V2Fe2Al2O9 (P2)

The starting structure is that of Bi2Fe2Ga2O9 (Pbam), with Bi replaced by V, and Ga replaced by Al.

Method
VASP relaxed the atoms and the lattice in PBE+U, with PBE PAW potentials (O, Al, V_pv, Fe_pv), a 520 eV cutoff, Gaussian smearing of 0.05 eV, U = 3.25 eV on V d, U = 5.3 eV on Fe d and 3×3×4 k-points along the computed cell's own vectors. r2SCAN was run once at that geometry, with no U, from the same starting spins. The spins are collinear and spin–orbit coupling is left out, so no moment has an orbital part. An atom's moment is the part within a sphere round it, so the atoms' moments needn't add up to the cell's. In a test, such moments on V to Ni lay typically 0.2 to 0.4 μB from measured ordered moments. In a test, a search of spin orders like the one below ended with antiparallel spins for three in four known antiferromagnets, and with parallel ones for seven in eight ferromagnets.

Computing times, on virtual CPUs of a shared Intel Xeon server
Method | k-points | Work | Runs | Total CPU time
PBE+U (VASP) | 3×3×4 | 1 cell of 30 atoms, relaxed | 13 | 26 h
r2SCAN (VASP) | 3×3×4 | 1 cell of 30 atoms, fixed geometry | 1 | 3.1 h
A total includes any relaxation, mostly from another method's geometry, and further runs for band edges, spin states, other properties or references, whose cells and meshes can differ.

The relaxed crystal lies within 0.1 Å of the higher symmetry Pba2. In a test of crystals so near a higher symmetry, about one in twenty had stopped over 1 meV per atom short of its minimum. The PBE+U formation energy is against the pure elements, each relaxed by the same method but with no U on V or Fe. It includes the fitted corrections of Wang et al. (2021) that the Materials Project uses: −0.687 eV for each O, −1.700 eV for each V and −2.256 eV for each Fe. In a test on known compounds, such values lay typically 0.05 eV per atom from measured enthalpies, and over 0.18 in one case of ten. It doesn't show whether the crystal is stable against other compounds.

Results
Net spin moment of the 30-atom cell: PBE+U gives 0.00 μB, r2SCAN gives 0.00 μB
Formation energy: PBE+U gives −2.353 eV/atom
Volume: PBE+U gives 12.87 Å³ per atom

In PBE+U the state given has antiparallel spins that cancel, and a gap at the computed k-points. Its spins started with sizes of 3 μB on V and 5 μB on Fe. The crystal was first relaxed from a start with parallel spins, and two other patterns of signs were then tried at that geometry. The lower lay 14 meV per atom of Fe or V below the first state, so it was relaxed in its turn and is the one given. The first had parallel spins, with a net moment of 28.00 μB for this cell. An order that wasn't tried may lie lower. The relaxation kept the symmetry of the atoms and their starting spins. Any distortions of under 0.02 Å were then averaged out. The crystal started in the space group Pbam and ended in P2. That change may belong to this one state at 0 K, and need not be seen in a sample.

Structure
The crystal is monoclinic (P2). Its 30-atom cell in POSCAR format:
V2Fe2Al2O9
1.0
7.9074 -0.0022 0
-0.0022 7.9988 0
0 0 6.1062
O Al V Fe
18 4 4 4
Direct
0.613 0.7269 0.2497
0.3891 0.2738 0.7511
0.1153 0.7743 0.2499
0.3299 0.5458 0.999
0.6701 0.4542 0.999
0.1128 0.7744 0.7505
0.387 0.2731 0.2497
0 0.5 0.4928
0.8872 0.2256 0.7505
0.8304 0.9531 0.999
0.355 0.5862 0.4979
0.8554 0.9123 0.498
0.1696 0.0469 0.999
0.1446 0.0877 0.498
0.5 0 0.4944
0.645 0.4138 0.4979
0.6109 0.7262 0.7511
0.8847 0.2257 0.2499
0.6425 0.8435 0.5028
0.8572 0.3435 0.5023
0.1428 0.6565 0.5023
0.3575 0.1565 0.5028
0.7438 0.2163 0.004
0.2562 0.7837 0.004
0.2453 0.2837 0.0045
0.7547 0.7163 0.0045
0.5 0.5 0.7367
0 0 0.2608
0 0 0.7366
0.5 0.5 0.2611

Spin moments in μB, in the same order of atoms:
PBE+U: −0.05 0.07 0.04 −0.01 −0.01 −0.07 −0.05 0.00 −0.07 0.01 0.00 0.00 0.01 0.00 0.00 0.00 0.07 0.04 0.00 0.00 0.00 0.00 1.89 1.89 −1.89 −1.89 4.30 4.30 −4.30 −4.30
r2SCAN: −0.06 0.08 0.06 −0.02 −0.02 −0.08 −0.06 −0.01 −0.08 0.02 −0.01 0.00 0.02 0.00 0.01 −0.01 0.08 0.06 0.00 0.00 0.00 0.00 1.82 1.82 −1.82 −1.82 4.10 4.11 −4.10 −4.10